Crystal record: Al2GaP3Ge3S3 (P31m)

Al2GaP3Ge3S3 was built from AlPSiS (P3m1) by replacing Si by Ge, then replacing 33.3% of the Al by Ga in an ordered pattern.

We optimised the atoms and lattice with plane-wave r2SCAN+D3(BJ) in our DFT code, keeping the symmetry. For comparison we relaxed it with the hybrid HSE06+D3(BJ) (our DFT code) and rVV10 (our DFT code).

Computing times, on virtual CPUs of a shared AMD EPYC server
Method | k-points | One run
r2SCAN+D3(BJ) (our DFT code) | 5×5×4 | 59 s on 1 CPU
r2SCAN+D3(BJ) (VASP) | 5×5×4 | not given
rVV10 (our DFT code) | 5×5×4 | 32 s on 1 CPU
r2SCAN+rVV10 (VASP) | 5×5×4 | not given
HISS (our DFT code) | 3×3×2 | 67 s on 1 CPU
HSE06+D3(BJ) (our DFT code) | 3×3×2 | 80 s on 1 CPU
One run is the wall time to compute the 12-atom cell from scratch, at fixed geometry with those k-points, plus any analysis of its bands, orbitals and charges, which differs between methods. Semilocal runs correct the energies, forces and stresses of HSE06+D3(BJ) (our DFT code) for a coarse k-mesh, and a single run's time leaves them out.

The formation energy's elemental references include orthorhombic P and the S8 molecule. HSE06+D3(BJ) (our DFT code): In tests on layered crystals, this functional made a layer's own lattice about 1% too small, and put the layers about 3% too close. The HSE06+D3(BJ) k-mesh is coarse, which can put its gap about 0.05 eV off.

data_Al2GaP3Ge3S3
_symmetry_space_group_name_H-M 'P31m'
_symmetry_Int_Tables_number 157
_cell_length_a 6.25
_cell_length_b 6.25
_cell_length_c 7.768
_cell_angle_alpha 90
_cell_angle_beta 90
_cell_angle_gamma 120
loop_
_atom_site_label
_atom_site_fract_x
_atom_site_fract_y
_atom_site_fract_z
Ga1 0 0 0.0097
Al1 0.3333 0.6667 0.0289
Ge1 0 0 0.697
Ge2 0.3333 0.6667 0.7116
P1 0 0.3376 0.5703
S1 0 0.6673 0.1512

Property | r2SCAN+D3(BJ) | HSE06+D3(BJ) | rVV10
Band gap (eV) | 1.23 | 1.29 | 0.80
Formation energy (eV/atom) | −0.519 | −0.504 | −0.484
Volume per atom (Å³) | 21.90 | 20.95 | 22.63
Bulk modulus (GPa) | n/a | 43 | 36
Harmonic-mean electron mass (m_e) | 0.481 | 0.415 | 0.354

In r2SCAN+D3(BJ) the gap is indirect; the valence edge is mainly P p and S p. The hybrid HISS in our DFT code disagrees on the band gap, giving 1.88 eV.

At 0 K, r2SCAN+D3(BJ) finds no imaginary vibration at the zone centre. Its r2SCAN+D3(BJ) energy of mixing from AlPGeS and GaPGeS in the P3m1 structure is −3 meV/atom.